Mg3Au2Hg2Sb4 (P-3m1)

Mg3Au2Hg2Sb4 was modelled from Ca3Au2Zn2Sb4 (P-3m1) by replacing Zn by Hg, then replacing Ca by Mg.

We optimised the atoms and lattice with plane-wave r2SCAN in VASP, keeping the symmetry. We then ran MVS (VASP) on the result. For comparison we relaxed it with PBEsol (VASP) and the machine-learned potential PET-OMAD-S.

Computing times, on virtual CPUs of a shared AMD EPYC server
Method | k-points | One run
r2SCAN (VASP) | 8×8×2 | not given
r2SCAN (GPAW) | 8×8×2 | 16 min on 8 CPUs
PBEsol (VASP) | 8×8×2 | not given
MVS (VASP) | 8×8×2 | not given
HSE06 (VASP) | 4×4×1 | not given
PET-OMAD-S | n/a | under 1 s on 1 CPU
One run is the wall time to compute the 11-atom cell from scratch, at fixed geometry with those k-points, plus any analysis of its bands, orbitals and charges, which differs between methods.

A machine-learned potential finds that this structure, once disturbed, distorts and gains at least 39 meV per atom. MVS is the meta-GGA “made very simple”, a forerunner of SCAN. The density of states is a broadened average over interpolated bands, and can be 20% or more from the value at the Fermi level itself. A review of the runs doubts the density of states, as the average over energy may be far from the value at the Fermi level itself, and can even change the other way.

The crystal is trigonal (P-3m1). Its primitive cell in JSON:
{"lattice_angstrom": [[-2.249, 3.8954, 0.0], [-2.249, -3.8954, 0.0], [0.0, 0.0, 15.6962]], "species": ["Mg", "Mg", "Mg", "Hg", "Hg", "Sb", "Sb", "Sb", "Sb", "Au", "Au"], "fractional": [[0.0, 0.0, 0.0], [0.0, 0.0, 0.2398], [0.0, 0.0, 0.7602], [0.3333, 0.6667, 0.5659], [0.6667, 0.3333, 0.4341], [0.3333, 0.6667, 0.3593], [0.6667, 0.3333, 0.6407], [0.3333, 0.6667, 0.8919], [0.6667, 0.3333, 0.1081], [0.3333, 0.6667, 0.1816], [0.6667, 0.3333, 0.8184]]}

Method | Formation energy (eV/atom) | Volume per atom (Å³) | Density of states within 0.4 eV of E_F (states/eV per atom)
r2SCAN | −0.171 | 25.00 | 0.31
PBEsol | −0.169 | 24.41 | 0.36
PET-OMAD-S | −0.169 | 24.48 | n/a
MVS | n/a | n/a | 0.23

It has no band gap in r2SCAN.

At 0 K, PET-OMAD-S finds a vibration that is very soft or unstable.